Relaxed structures: Ba7F12Cl2

In Ba7F12Cl2, one Cl atom in 4 (18-fold site) was replaced by Se, Br or Te. All runs used one cell of 42 atoms, in which the atoms and the lattice relaxed.

Ba7F12Cl2 (P-6), relaxed in r2SCAN:
{"group": "P-6", "cell": {"a": 10.637, "c": 4.167}, "sites": [["Ba", "1a", 0, 0, 0], ["Ba", "3j", 0.1095, 0.409, 0], ["Ba", "3k", 0.4015, 0.2888, 0.5], ["Cl", "1d", "1/3", "2/3", 0.5], ["Cl", "1e", "2/3", "1/3", 0], ["F", "3j", 0.0626, 0.6312, 0], ["F", "3j", 0.2767, 0.1217, 0], ["F", "3k", 0.0979, 0.8821, 0.5], ["F", "3k", 0.4358, 0.0494, 0.5]]}

Ba7F12Cl2 (P-6), relaxed in r2SCAN+D4:
{"group": "P-6", "cell": {"a": 10.613, "c": 4.156}, "sites": [["Ba", "1a", 0, 0, 0], ["Ba", "3j", 0.1098, 0.4088, 0], ["Ba", "3k", 0.4018, 0.289, 0.5], ["Cl", "1d", "1/3", "2/3", 0.5], ["Cl", "1e", "2/3", "1/3", 0], ["F", "3j", 0.0626, 0.6309, 0], ["F", "3j", 0.2767, 0.122, 0], ["F", "3k", 0.0982, 0.8822, 0.5], ["F", "3k", 0.4357, 0.0496, 0.5]]}

Se substituting for Cl (18-fold site) in Ba7F12Cl2 (P-6), 1 in 4, spin-polarized, relaxed in r2SCAN:
{"group": "P-6", "cell": {"a": 10.645, "c": 8.4}, "sites": [["Ba", "1a", 0, 0, 0], ["Ba", "1b", 0, 0, 0.5], ["Ba", "3j", 0.1082, 0.4098, 0], ["Ba", "3k", 0.1087, 0.41, 0.5], ["Ba", "6l", 0.398, 0.2878, 0.2525], ["Cl", "1f", "2/3", "1/3", 0.5], ["Cl", "2h", "1/3", "2/3", 0.2499], ["F", "3j", 0.0632, 0.633, 0], ["F", "3j", 0.2772, 0.1223, 0], ["F", "3k", 0.0641, 0.6334, 0.5], ["F", "3k", 0.2762, 0.121, 0.5], ["F", "6l", 0.0985, 0.8841, 0.2506], ["F", "6l", 0.4356, 0.0477, 0.2507], ["Se", "1e", "2/3", "1/3", 0]]}

Se substituting for Cl (18-fold site) in Ba7F12Cl2 (P-6), 1 in 4, spin-polarized, relaxed in PBEsol:
{"group": "P-6", "cell": {"a": 10.545, "c": 8.307}, "sites": [["Ba", "1a", 0, 0, 0], ["Ba", "1b", 0, 0, 0.5], ["Ba", "3j", 0.1089, 0.4106, 0], ["Ba", "3k", 0.1093, 0.4108, 0.5], ["Ba", "6l", 0.3986, 0.2878, 0.2524], ["Cl", "1f", "2/3", "1/3", 0.5], ["Cl", "2h", "1/3", "2/3", 0.25], ["F", "3j", 0.0634, 0.6328, 0], ["F", "3j", 0.2775, 0.1216, 0], ["F", "3k", 0.0643, 0.6332, 0.5], ["F", "3k", 0.2765, 0.1203, 0.5], ["F", "6l", 0.0971, 0.8827, 0.2505], ["F", "6l", 0.4357, 0.0475, 0.2506], ["Se", "1e", "2/3", "1/3", 0]]}

Se substituting for Cl (18-fold site) in Ba7F12Cl2 (P-6), 1 in 4, spin-polarized, relaxed in r2SCAN+D4:
{"group": "P-6", "cell": {"a": 10.618, "c": 8.377}, "sites": [["Ba", "1a", 0, 0, 0], ["Ba", "1b", 0, 0, 0.5], ["Ba", "3j", 0.1085, 0.4096, 0], ["Ba", "3k", 0.1089, 0.4098, 0.5], ["Ba", "6l", 0.3983, 0.288, 0.2525], ["Cl", "1f", "2/3", "1/3", 0.5], ["Cl", "2h", "1/3", "2/3", 0.2499], ["F", "3j", 0.0631, 0.6327, 0], ["F", "3j", 0.2773, 0.1226, 0], ["F", "3k", 0.0641, 0.633, 0.5], ["F", "3k", 0.2763, 0.1212, 0.5], ["F", "6l", 0.0989, 0.8843, 0.2505], ["F", "6l", 0.4355, 0.048, 0.2507], ["Se", "1e", "2/3", "1/3", 0]]}

Br substituting for Cl (18-fold site) in Ba7F12Cl2 (P-6), 1 in 4, relaxed in r2SCAN:
{"group": "P-6", "cell": {"a": 10.652, "c": 8.373}, "sites": [["Ba", "1a", 0, 0, 0], ["Ba", "1b", 0, 0, 0.5], ["Ba", "3j", 0.1079, 0.4097, 0], ["Ba", "3k", 0.1086, 0.4097, 0.5], ["Ba", "6l", 0.3981, 0.288, 0.2515], ["Br", "1e", "2/3", "1/3", 0], ["Cl", "1f", "2/3", "1/3", 0.5], ["Cl", "2h", "1/3", "2/3", 0.2499], ["F", "3j", 0.0638, 0.6335, 0], ["F", "3j", 0.2763, 0.1218, 0], ["F", "3k", 0.064, 0.6331, 0.5], ["F", "3k", 0.2762, 0.1212, 0.5], ["F", "6l", 0.0987, 0.8838, 0.2506], ["F", "6l", 0.4361, 0.0487, 0.2508]]}

Br substituting for Cl (18-fold site) in Ba7F12Cl2 (P-6), 1 in 4, relaxed in PBEsol:
{"group": "P-6", "cell": {"a": 10.551, "c": 8.282}, "sites": [["Ba", "1a", 0, 0, 0], ["Ba", "1b", 0, 0, 0.5], ["Ba", "3j", 0.1085, 0.4106, 0], ["Ba", "3k", 0.1092, 0.4106, 0.5], ["Ba", "6l", 0.3985, 0.2879, 0.2515], ["Br", "1e", "2/3", "1/3", 0], ["Cl", "1f", "2/3", "1/3", 0.5], ["Cl", "2h", "1/3", "2/3", 0.2499], ["F", "3j", 0.064, 0.6334, 0], ["F", "3j", 0.2766, 0.1211, 0], ["F", "3k", 0.0642, 0.6331, 0.5], ["F", "3k", 0.2764, 0.1205, 0.5], ["F", "6l", 0.0972, 0.8824, 0.2506], ["F", "6l", 0.4363, 0.0484, 0.2507]]}

Br substituting for Cl (18-fold site) in Ba7F12Cl2 (P-6), 1 in 4, relaxed in r2SCAN+D4:
{"group": "P-6", "cell": {"a": 10.624, "c": 8.35}, "sites": [["Ba", "1a", 0, 0, 0], ["Ba", "1b", 0, 0, 0.5], ["Ba", "3j", 0.1082, 0.4095, 0], ["Ba", "3k", 0.1089, 0.4096, 0.5], ["Ba", "6l", 0.3984, 0.2881, 0.2515], ["Br", "1e", "2/3", "1/3", 0], ["Cl", "1f", "2/3", "1/3", 0.5], ["Cl", "2h", "1/3", "2/3", 0.2499], ["F", "3j", 0.0638, 0.6332, 0], ["F", "3j", 0.2765, 0.122, 0], ["F", "3k", 0.064, 0.6329, 0.5], ["F", "3k", 0.2762, 0.1214, 0.5], ["F", "6l", 0.0989, 0.8839, 0.2506], ["F", "6l", 0.4361, 0.049, 0.2508]]}

Te substituting for Cl (18-fold site) in Ba7F12Cl2 (P-6), 1 in 4, spin-polarized, relaxed in r2SCAN:
{"group": "P-6", "cell": {"a": 10.711, "c": 8.416}, "sites": [["Ba", "1a", 0, 0, 0], ["Ba", "1b", 0, 0, 0.5], ["Ba", "3j", 0.1018, 0.4122, 0], ["Ba", "3k", 0.1062, 0.4112, 0.5], ["Ba", "6l", 0.3884, 0.286, 0.253], ["Cl", "1f", "2/3", "1/3", 0.5], ["Cl", "2h", "1/3", "2/3", 0.2502], ["F", "3j", 0.0704, 0.6433, 0], ["F", "3j", 0.2727, 0.1201, 0], ["F", "3k", 0.0674, 0.6381, 0.5], ["F", "3k", 0.2751, 0.1201, 0.5], ["F", "6l", 0.1012, 0.8884, 0.2532], ["F", "6l", 0.4391, 0.0487, 0.2534], ["Te", "1e", "2/3", "1/3", 0]]}

Te substituting for Cl (18-fold site) in Ba7F12Cl2 (P-6), 1 in 4, spin-polarized, relaxed in PBEsol:
{"group": "P-6", "cell": {"a": 10.589, "c": 8.346}, "sites": [["Ba", "1a", 0, 0, 0], ["Ba", "1b", 0, 0, 0.5], ["Ba", "3j", 0.1052, 0.4125, 0], ["Ba", "3k", 0.1076, 0.4121, 0.5], ["Ba", "6l", 0.3915, 0.2863, 0.254], ["Cl", "1f", "2/3", "1/3", 0.5], ["Cl", "2h", "1/3", "2/3", 0.25], ["F", "3j", 0.0674, 0.6391, 0], ["F", "3j", 0.2755, 0.1206, 0], ["F", "3k", 0.0668, 0.637, 0.5], ["F", "3k", 0.2757, 0.1193, 0.5], ["F", "6l", 0.0984, 0.886, 0.2522], ["F", "6l", 0.4372, 0.0463, 0.2522], ["Te", "1e", "2/3", "1/3", 0]]}

Te substituting for Cl (18-fold site) in Ba7F12Cl2 (P-6), 1 in 4, spin-polarized, relaxed in r2SCAN+D4:
{"group": "P-6", "cell": {"a": 10.683, "c": 8.394}, "sites": [["Ba", "1a", 0, 0, 0], ["Ba", "1b", 0, 0, 0.5], ["Ba", "3j", 0.1021, 0.412, 0], ["Ba", "3k", 0.1065, 0.4111, 0.5], ["Ba", "6l", 0.3888, 0.2861, 0.253], ["Cl", "1f", "2/3", "1/3", 0.5], ["Cl", "2h", "1/3", "2/3", 0.25], ["F", "3j", 0.0703, 0.643, 0], ["F", "3j", 0.2729, 0.1204, 0], ["F", "3k", 0.0675, 0.6378, 0.5], ["F", "3k", 0.2751, 0.1202, 0.5], ["F", "6l", 0.1016, 0.8886, 0.253], ["F", "6l", 0.4391, 0.0491, 0.2535], ["Te", "1e", "2/3", "1/3", 0]]}
